Relaxed structures: MoB2

In MoB2, one Mo atom in 8 was replaced by Zn or Ga. All runs used one cell of 24 atoms, in which the atoms and the lattice relaxed.

MoB2 (P6/mmm), relaxed in PBEsol+D3(BJ) (our DFT code):
{"group": "P6/mmm", "cell": {"a": 3.0, "c": 3.244}, "sites": [["B", "2d", "1/3", "2/3", 0.5], ["Mo", "1a", 0, 0, 0]]}

Zn substituting for Mo in MoB2 (P6/mmm), 1 in 8, relaxed in r2SCAN (our DFT code):
{"group": "P6/mmm", "cell": {"a": 6.039, "c": 6.646}, "sites": [["B", "4h", "1/3", "2/3", 0.2499], ["B", "12o", 0.1661, 0.3323, 0.2499], ["Mo", "1b", 0, 0, 0.5], ["Mo", "3f", 0, 0.5, 0], ["Mo", "3g", 0, 0.5, 0.5], ["Zn", "1a", 0, 0, 0]]}

Zn substituting for Mo in MoB2 (P6/mmm), 1 in 8, relaxed in PBEsol (Quantum ESPRESSO):
{"group": "P6/mmm", "cell": {"a": 6.042, "c": 6.541}, "sites": [["B", "4h", "1/3", "2/3", 0.2499], ["B", "12o", 0.1661, 0.3322, 0.2497], ["Mo", "1b", 0, 0, 0.5], ["Mo", "3f", 0, 0.5, 0], ["Mo", "3g", 0, 0.5, 0.5], ["Zn", "1a", 0, 0, 0]]}

Zn substituting for Mo in MoB2 (P6/mmm), 1 in 8, relaxed in PBEsol+D3(BJ) (our DFT code):
{"group": "P6/mmm", "cell": {"a": 6.008, "c": 6.47}, "sites": [["B", "4h", "1/3", "2/3", 0.2498], ["B", "12o", 0.166, 0.3319, 0.2491], ["Mo", "1b", 0, 0, 0.5], ["Mo", "3f", 0, 0.5, 0], ["Mo", "3g", 0, 0.5, 0.5], ["Zn", "1a", 0, 0, 0]]}

Zn substituting for Mo in MoB2 (P6/mmm), 1 in 8, relaxed in r2SCAN+SOC (our DFT code):
{"group": "P6/mmm", "cell": {"a": 6.038, "c": 6.648}, "sites": [["B", "4h", "1/3", "2/3", 0.2499], ["B", "12o", 0.1661, 0.3323, 0.2499], ["Mo", "1b", 0, 0, 0.5], ["Mo", "3f", 0, 0.5, 0], ["Mo", "3g", 0, 0.5, 0.5], ["Zn", "1a", 0, 0, 0]]}

Zn substituting for Mo in MoB2 (P6/mmm), 1 in 8, relaxed in HSE06 (our DFT code):
{"group": "P6/mmm", "cell": {"a": 6.027, "c": 6.579}, "sites": [["B", "4h", "1/3", "2/3", 0.2497], ["B", "12o", 0.1662, 0.3324, 0.2502], ["Mo", "1b", 0, 0, 0.5], ["Mo", "3f", 0, 0.5, 0], ["Mo", "3g", 0, 0.5, 0.5], ["Zn", "1a", 0, 0, 0]]}

Ga substituting for Mo in MoB2 (P6/mmm), 1 in 8, relaxed in r2SCAN (our DFT code):
{"group": "P6/mmm", "cell": {"a": 6.021, "c": 6.704}, "sites": [["B", "4h", "1/3", "2/3", 0.2486], ["B", "12o", 0.1661, 0.3321, 0.2504], ["Ga", "1a", 0, 0, 0], ["Mo", "1b", 0, 0, 0.5], ["Mo", "3f", 0, 0.5, 0], ["Mo", "3g", 0, 0.5, 0.5]]}

Ga substituting for Mo in MoB2 (P6/mmm), 1 in 8, relaxed in PBEsol (Quantum ESPRESSO):
{"group": "P6/mmm", "cell": {"a": 6.039, "c": 6.572}, "sites": [["B", "4h", "1/3", "2/3", 0.2486], ["B", "12o", 0.166, 0.332, 0.2499], ["Ga", "1a", 0, 0, 0], ["Mo", "1b", 0, 0, 0.5], ["Mo", "3f", 0, 0.5, 0], ["Mo", "3g", 0, 0.5, 0.5]]}

Ga substituting for Mo in MoB2 (P6/mmm), 1 in 8, relaxed in PBEsol+D3(BJ) (our DFT code):
{"group": "P6/mmm", "cell": {"a": 6.001, "c": 6.512}, "sites": [["B", "4h", "1/3", "2/3", 0.2485], ["B", "12o", 0.1659, 0.3318, 0.2495], ["Ga", "1a", 0, 0, 0], ["Mo", "1b", 0, 0, 0.5], ["Mo", "3f", 0, 0.5, 0], ["Mo", "3g", 0, 0.5, 0.5]]}

Ga substituting for Mo in MoB2 (P6/mmm), 1 in 8, relaxed in r2SCAN+SOC (our DFT code):
{"group": "P6/mmm", "cell": {"a": 6.021, "c": 6.706}, "sites": [["B", "4h", "1/3", "2/3", 0.2486], ["B", "12o", 0.1661, 0.3322, 0.2504], ["Ga", "1a", 0, 0, 0], ["Mo", "1b", 0, 0, 0.5], ["Mo", "3f", 0, 0.5, 0], ["Mo", "3g", 0, 0.5, 0.5]]}

Ga substituting for Mo in MoB2 (P6/mmm), 1 in 8, relaxed in HSE06 (our DFT code):
{"group": "P6/mmm", "cell": {"a": 6.003, "c": 6.648}, "sites": [["B", "4h", "1/3", "2/3", 0.2482], ["B", "12o", 0.1661, 0.3322, 0.2505], ["Ga", "1a", 0, 0, 0], ["Mo", "1b", 0, 0, 0.5], ["Mo", "3f", 0, 0.5, 0], ["Mo", "3g", 0, 0.5, 0.5]]}
